Relaxed structures: ZrMo3Se2Te6

In ZrMo3Se2Te6, every Zr atom was replaced by Ti or Nb. Each began in the structure of ZrMo3Se2Te6, and the atoms and the lattice relaxed within its symmetry.

ZrMo3Se2Te6 (P3m1), relaxed in rev-vdW-DF2 (Quantum ESPRESSO):
{"group": "P3m1", "cell": {"a": 3.563, "c": 27.68}, "sites": [["Mo", "1a", 0, 0, 0.1195], ["Mo", "1b", "1/3", "2/3", 0.3739], ["Mo", "1b", "1/3", "2/3", 0.8815], ["Se", "1b", "1/3", "2/3", 0.0629], ["Se", "1b", "1/3", "2/3", 0.5569], ["Te", "1a", 0, 0, 0.3086], ["Te", "1a", 0, 0, 0.4395], ["Te", "1a", 0, 0, 0.8159], ["Te", "1a", 0, 0, 0.9468], ["Te", "1b", "1/3", "2/3", 0.1856], ["Te", "1b", "1/3", "2/3", 0.6919], ["Zr", "1a", 0, 0, 0.6171]]}

ZrMo3Se2Te6 (P3m1), relaxed in vdW-DF2 (VASP):
{"group": "P3m1", "cell": {"a": 3.744, "c": 28.986}, "sites": [["Mo", "1a", 0, 0, 0.1191], ["Mo", "1b", "1/3", "2/3", 0.375], ["Mo", "1b", "1/3", "2/3", 0.881], ["Se", "1b", "1/3", "2/3", 0.0643], ["Se", "1b", "1/3", "2/3", 0.5604], ["Te", "1a", 0, 0, 0.3123], ["Te", "1a", 0, 0, 0.4378], ["Te", "1a", 0, 0, 0.8182], ["Te", "1a", 0, 0, 0.9437], ["Te", "1b", "1/3", "2/3", 0.1826], ["Te", "1b", "1/3", "2/3", 0.6879], ["Zr", "1a", 0, 0, 0.6176]]}

TiMo3Se2Te6 (P3m1), relaxed in vdW-DF2 (VASP):
{"group": "P3m1", "cell": {"a": 3.694, "c": 28.933}, "sites": [["Mo", "1a", 0, 0, 0.1194], ["Mo", "1b", "1/3", "2/3", 0.3775], ["Mo", "1b", "1/3", "2/3", 0.8789], ["Se", "1b", "1/3", "2/3", 0.0639], ["Se", "1b", "1/3", "2/3", 0.5644], ["Te", "1a", 0, 0, 0.3141], ["Te", "1a", 0, 0, 0.441], ["Te", "1a", 0, 0, 0.8153], ["Te", "1a", 0, 0, 0.9422], ["Te", "1b", "1/3", "2/3", 0.1834], ["Te", "1b", "1/3", "2/3", 0.6835], ["Ti", "1a", 0, 0, 0.6165]]}

NbMo3Se2Te6 (P3m1), relaxed in rev-vdW-DF2 (Quantum ESPRESSO) (doubtful: two programs disagree under rev-vdW-DF2):
{"group": "P3m1", "cell": {"a": 3.522, "c": 27.532}, "sites": [["Mo", "1a", 0, 0, 0.1195], ["Mo", "1b", "1/3", "2/3", 0.3769], ["Mo", "1b", "1/3", "2/3", 0.8788], ["Nb", "1a", 0, 0, 0.6178], ["Se", "1b", "1/3", "2/3", 0.0621], ["Se", "1b", "1/3", "2/3", 0.5591], ["Te", "1a", 0, 0, 0.3106], ["Te", "1a", 0, 0, 0.4433], ["Te", "1a", 0, 0, 0.8123], ["Te", "1a", 0, 0, 0.945], ["Te", "1b", "1/3", "2/3", 0.1866], ["Te", "1b", "1/3", "2/3", 0.6881]]}

NbMo3Se2Te6 (P3m1), relaxed in vdW-DF2 (VASP):
{"group": "P3m1", "cell": {"a": 3.686, "c": 29.004}, "sites": [["Mo", "1a", 0, 0, 0.1194], ["Mo", "1b", "1/3", "2/3", 0.3772], ["Mo", "1b", "1/3", "2/3", 0.8792], ["Nb", "1a", 0, 0, 0.6176], ["Se", "1b", "1/3", "2/3", 0.064], ["Se", "1b", "1/3", "2/3", 0.5618], ["Te", "1a", 0, 0, 0.3138], ["Te", "1a", 0, 0, 0.4406], ["Te", "1a", 0, 0, 0.8157], ["Te", "1a", 0, 0, 0.9425], ["Te", "1b", "1/3", "2/3", 0.1834], ["Te", "1b", "1/3", "2/3", 0.6849]]}

TiMo3Se2Te6 (P3m1), held on the lattice of ZrMo3Se2Te6, relaxed in r2SCAN+rVV10 (VASP):
{"group": "P3m1", "cell": {"a": 3.578, "c": 27.788}, "sites": [["Mo", "1a", 0, 0, 0.1193], ["Mo", "1b", "1/3", "2/3", 0.3768], ["Mo", "1b", "1/3", "2/3", 0.8792], ["Se", "1b", "1/3", "2/3", 0.0633], ["Se", "1b", "1/3", "2/3", 0.5634], ["Te", "1a", 0, 0, 0.3126], ["Te", "1a", 0, 0, 0.4412], ["Te", "1a", 0, 0, 0.8148], ["Te", "1a", 0, 0, 0.9433], ["Te", "1b", "1/3", "2/3", 0.1842], ["Te", "1b", "1/3", "2/3", 0.685], ["Ti", "1a", 0, 0, 0.6171]]}

TiMo3Se2Te6 (P3m1), held on the lattice of ZrMo3Se2Te6, relaxed in rev-vdW-DF2 (Quantum ESPRESSO):
{"group": "P3m1", "cell": {"a": 3.563, "c": 27.679}, "sites": [["Mo", "1a", 0, 0, 0.1193], ["Mo", "1b", "1/3", "2/3", 0.3767], ["Mo", "1b", "1/3", "2/3", 0.8789], ["Se", "1b", "1/3", "2/3", 0.0626], ["Se", "1b", "1/3", "2/3", 0.5628], ["Te", "1a", 0, 0, 0.3113], ["Te", "1a", 0, 0, 0.4423], ["Te", "1a", 0, 0, 0.8133], ["Te", "1a", 0, 0, 0.9442], ["Te", "1b", "1/3", "2/3", 0.1855], ["Te", "1b", "1/3", "2/3", 0.6861], ["Ti", "1a", 0, 0, 0.6171]]}

TiMo3Se2Te6 (P3m1), held on the lattice of ZrMo3Se2Te6, relaxed in vdW-DF2 (VASP):
{"group": "P3m1", "cell": {"a": 3.744, "c": 28.992}, "sites": [["Mo", "1a", 0, 0, 0.119], ["Mo", "1b", "1/3", "2/3", 0.3774], ["Mo", "1b", "1/3", "2/3", 0.8789], ["Se", "1b", "1/3", "2/3", 0.0641], ["Se", "1b", "1/3", "2/3", 0.5653], ["Te", "1a", 0, 0, 0.3147], ["Te", "1a", 0, 0, 0.4403], ["Te", "1a", 0, 0, 0.816], ["Te", "1a", 0, 0, 0.9416], ["Te", "1b", "1/3", "2/3", 0.1825], ["Te", "1b", "1/3", "2/3", 0.6834], ["Ti", "1a", 0, 0, 0.6168]]}
